Relaxed structures: TiTaSi2

In TiTaSi2, one Si atom in 16 was replaced by Ge or Sb. All runs used one cell of 32 atoms, in which the atoms and the lattice relaxed.

Ge substituting for Si in TiTaSi2 (Immm), 1 in 16, relaxed in PBE (VASP):
{"group": "Fmm2", "cell": {"a": 9.112, "b": 14.315, "c": 15.072}, "sites": [["Ge", "4a", 0, 0, 0.5968], ["Si", "4a", 0, 0, 0.0974], ["Si", "4a", 0, 0, 0.3533], ["Si", "4a", 0, 0, 0.851], ["Si", "8c", 0, 0.2494, 0.0973], ["Si", "8c", 0, 0.2499, 0.3522], ["Si", "16e", 0.237, 0.1248, 0.102], ["Si", "16e", 0.2496, 0.1257, 0.8472], ["Ta", "8b", 0.25, 0.25, 0.4757], ["Ta", "8c", 0, 0.1244, 0.2266], ["Ta", "8c", 0, 0.1268, 0.7259], ["Ta", "8d", 0.2486, 0, 0.9743], ["Ti", "8b", 0.25, 0.25, 0.2235], ["Ti", "8c", 0, 0.1246, 0.9727], ["Ti", "8c", 0, 0.1266, 0.4734], ["Ti", "8d", 0.2491, 0, 0.7248]]}

Sb substituting for Si in TiTaSi2 (Immm), 1 in 16, relaxed in PBE (VASP):
{"group": "Fmm2", "cell": {"a": 9.218, "b": 14.342, "c": 15.14}, "sites": [["Sb", "4a", 0, 0, 0.5961], ["Si", "4a", 0, 0, 0.0977], ["Si", "4a", 0, 0, 0.3534], ["Si", "4a", 0, 0, 0.8516], ["Si", "8c", 0, 0.249, 0.5976], ["Si", "8c", 0, 0.25, 0.3524], ["Si", "16e", 0.2181, 0.1242, 0.1017], ["Si", "16e", 0.2492, 0.1276, 0.8475], ["Ta", "8b", 0.25, 0.25, 0.4792], ["Ta", "8c", 0, 0.1244, 0.2301], ["Ta", "8c", 0, 0.1293, 0.7319], ["Ta", "8d", 0.2457, 0, 0.9745], ["Ti", "8b", 0.25, 0.25, 0.2196], ["Ti", "8c", 0, 0.1247, 0.9692], ["Ti", "8c", 0, 0.1295, 0.4667], ["Ti", "8d", 0.2499, 0, 0.2249]]}
